Relaxed structures: TaWIr6

One point defect at a time was put into TaWIr6: Ir vacancy (site 1 of 2); H interstitial. The perfect cell has 24 atoms. Its lattice was held, and the atoms relaxed.

A neutral Ir vacancy (site 1 of 2) in TaWIr6 (P-6m2), 24-atom cell, relaxed in r2SCAN:
23
Lattice="2.7632 -4.786 -4.4211 -5.5264 0 -4.4211 2.7632 4.786 -4.4211" pbc="T T T"
Ir -1.372 2.387 -8.87
Ta -2.716 -4.725 -8.842
Ta -0.029 -0.072 -8.842
Ir 2.774 -0.005 -8.814
Ir 1.371 2.376 -8.837
W -2.723 -1.614 -6.658
Ir -1.373 -3.962 -6.623
Ir 1.344 -3.951 -6.643
Ir -0.035 -1.634 -6.628
W 2.8 -1.621 -6.605
Ir -4.129 0.847 -6.635
Ir -1.433 0.812 -6.62
Ir 1.387 0.81 -6.632
Ir 4.121 0.811 -6.632
Ir -2.781 3.17 -6.64
W -0.005 3.194 -6.632
Ir 2.755 3.18 -6.631
Ir 1.386 -2.404 -4.403
Ir -2.755 0.001 -4.424
Ta 0.007 -0.004 -4.421
Ir 2.775 0.001 -4.439
Ir -1.378 2.385 -4.418
Ir 1.391 2.411 -4.427

A neutral Ir vacancy (site 1 of 2) in TaWIr6 (P-6m2), 24-atom cell, relaxed in PBEsol:
23
Lattice="2.7533 -4.7689 -4.4053 -5.5066 0 -4.4053 2.7533 4.7689 -4.4053" pbc="T T T"
Ta -2.708 -4.71 -8.81
Ta -0.029 -0.069 -8.811
Ir 2.762 -0.005 -8.784
Ir -1.368 2.379 -8.837
Ir 1.366 2.369 -8.807
Ir -1.366 -3.949 -6.599
Ir 1.341 -3.939 -6.618
W -2.715 -1.607 -6.633
Ir -0.031 -1.628 -6.605
W 2.787 -1.614 -6.582
Ir -4.112 0.841 -6.611
Ir -1.425 0.808 -6.598
Ir 1.383 0.807 -6.61
Ir 4.107 0.808 -6.608
Ir -2.77 3.157 -6.617
W -0.005 3.182 -6.608
Ir 2.746 3.168 -6.606
Ir 1.378 -2.393 -4.388
Ir -2.745 0.003 -4.409
Ta 0.007 -0.004 -4.405
Ir 2.762 0.003 -4.422
Ir -1.375 2.375 -4.402
Ir 1.385 2.401 -4.409

A neutral H interstitial in TaWIr6 (P-6m2), 24-atom cell, relaxed in r2SCAN:
25
Lattice="2.7632 -4.786 -4.4211 -5.5264 0 -4.4211 2.7632 4.786 -4.4211" pbc="T T T"
Ir -1.39 -2.405 -8.863
Ta 0.042 0.022 -8.895
Ir 2.765 -0.006 -8.849
Ir -1.388 2.394 -8.847
H -1.314 -0.757 -7.563
Ir -1.353 -3.976 -6.642
Ir 1.354 -3.974 -6.64
W -2.825 -1.629 -6.602
Ir 0.024 -1.64 -6.624
W 2.756 -1.602 -6.643
Ir -4.123 0.814 -6.638
Ir -1.409 0.838 -6.624
Ir 1.412 0.816 -6.639
Ir 4.117 0.81 -6.641
Ir -2.763 3.16 -6.642
W -0.006 3.189 -6.635
Ir 2.757 3.161 -6.639
Ir -1.388 -2.392 -4.425
Ir 1.378 -2.398 -4.425
Ir -2.768 -0.004 -4.426
Ta 0.002 0.003 -4.418
Ir 2.746 0 -4.441
Ir -1.381 2.392 -4.429
Ir 1.377 2.392 -4.427
Ta -0.001 0 -0.011

A neutral H interstitial in TaWIr6 (P-6m2), 24-atom cell, relaxed in PBEsol:
25
Lattice="2.7533 -4.7689 -4.4053 -5.5066 0 -4.4053 2.7533 4.7689 -4.4053" pbc="T T T"
Ta 0.044 0.023 -8.859
Ir -1.382 -2.397 -8.829
Ir 2.757 -0.004 -8.815
Ir -1.383 2.385 -8.812
H -1.334 -0.769 -7.585
Ir -1.348 -3.962 -6.617
Ir 1.352 -3.96 -6.614
W -2.811 -1.621 -6.575
Ir 0.022 -1.631 -6.599
W 2.748 -1.595 -6.618
Ir -4.109 0.811 -6.612
Ir -1.402 0.832 -6.598
Ir 1.406 0.812 -6.613
Ir 4.104 0.807 -6.615
Ir -2.753 3.15 -6.616
W -0.004 3.178 -6.609
Ir 2.748 3.151 -6.612
Ir -1.38 -2.383 -4.407
Ir 1.373 -2.389 -4.408
Ir -2.757 -0.002 -4.408
Ta 0.002 0.002 -4.402
Ir 2.737 0.003 -4.423
Ir -1.375 2.383 -4.411
Ir 1.374 2.383 -4.409
Ta -0.001 -0.001 -0.008
